Relaxed structures: TaSi2

One point defect at a time was put into TaSi2: Si vacancy; Ta vacancy; N interstitial. The perfect cell has 27 atoms. Its lattice was held, and the atoms relaxed.

TaSi2 (P3212), relaxed in PBE (VASP):
{"group": "P3_212", "cell": {"a": 4.808, "c": 6.595}, "sites": [["Si", "3b", 0.1589, 0.3179, "5/6"], ["Si", "3b", 0.3177, 0.1588, 0.5], ["Ta", "3b", 0.5001, 0.0001, "5/6"]]}

A neutral Si vacancy in TaSi2 (P3212), 27-atom cell, relaxed in PBE (VASP):
{"group": "C2", "cell": {"a": 14.039, "b": 8.327, "c": 8.161, "beta": 123.88}, "sites": [["Si", "2b", 0, 0.6455, 0.5], ["Si", "4c", 0.0274, 0.087, 0.2262], ["Si", "4c", 0.031, 0.4171, 0.2404], ["Si", "4c", 0.1323, 0.9234, 0.1003], ["Si", "4c", 0.1392, 0.5782, 0.1169], ["Si", "4c", 0.1605, 0.1654, 0.8211], ["Si", "4c", 0.1672, 0.8389, 0.8346], ["Si", "4c", 0.1889, 0.5763, 0.5496], ["Si", "4c", 0.1999, 0.9211, 0.5673], ["Ta", "2b", 0, 0.9875, 0.5], ["Ta", "4c", 0.0303, 0.7536, 0.2282], ["Ta", "4c", 0.1368, 0.2511, 0.107], ["Ta", "4c", 0.1705, 0.4995, 0.8406], ["Ta", "4c", 0.1997, 0.2514, 0.5597]]}

A neutral Ta vacancy in TaSi2 (P3212), 27-atom cell, relaxed in PBE (VASP):
{"group": "C2", "cell": {"a": 14.039, "b": 8.327, "c": 8.161, "beta": 123.88}, "sites": [["Si", "2a", 0, 0.4505, 0], ["Si", "2a", 0, 0.7694, 0], ["Si", "4c", 0.0277, 0.1891, 0.7362], ["Si", "4c", 0.0321, 0.5292, 0.731], ["Si", "4c", 0.1349, 0.0325, 0.6035], ["Si", "4c", 0.1431, 0.6921, 0.6193], ["Si", "4c", 0.1641, 0.9546, 0.3305], ["Si", "4c", 0.1648, 0.2679, 0.3253], ["Si", "4c", 0.1838, 0.0343, 0.0483], ["Si", "4c", 0.1905, 0.6899, 0.0482], ["Ta", "4c", 0.0283, 0.8599, 0.7203], ["Ta", "4c", 0.139, 0.3604, 0.6085], ["Ta", "4c", 0.1677, 0.6115, 0.3365], ["Ta", "4c", 0.1957, 0.3633, 0.0526]]}

A neutral N interstitial in TaSi2 (P3212), 27-atom cell, relaxed in PBE (VASP):
28
Lattice="4.8076 0 6.5951 -2.4038 4.1635 6.5951 -2.4038 -4.1635 6.5951" pbc="T T T"
Si 0.021 -1.278 3.235
Si -0.034 1.406 3.382
Ta -1.207 -2.031 5.287
Si 1.119 -0.594 5.493
Si -1.142 0.69 5.501
N -1.21 -2.023 7.311
Ta 1.117 -2.027 7.697
Si 3.606 -0.603 7.671
Si 1.202 0.709 7.691
Ta -1.191 2.128 7.654
Si -1.388 -3.641 7.903
Si -1.002 -0.416 7.92
Ta 0.022 -4.143 9.934
Ta 2.407 0.035 9.901
Ta -2.426 0.094 9.93
Si 0.013 1.409 9.904
Si 0.041 -1.298 9.979
Si 1.283 -3.465 12.094
Ta -1.202 -2.026 12.134
Si -3.678 -0.599 12.094
Si 1.154 -0.593 12.103
Si -1.133 0.702 12.095
Ta 1.213 2.129 12.108
Ta 1.278 -2.033 14.302
Si -1.155 -0.605 14.299
Si 1.168 0.698 14.28
Si -0.028 1.351 16.412
Si 0.004 -1.29 16.483
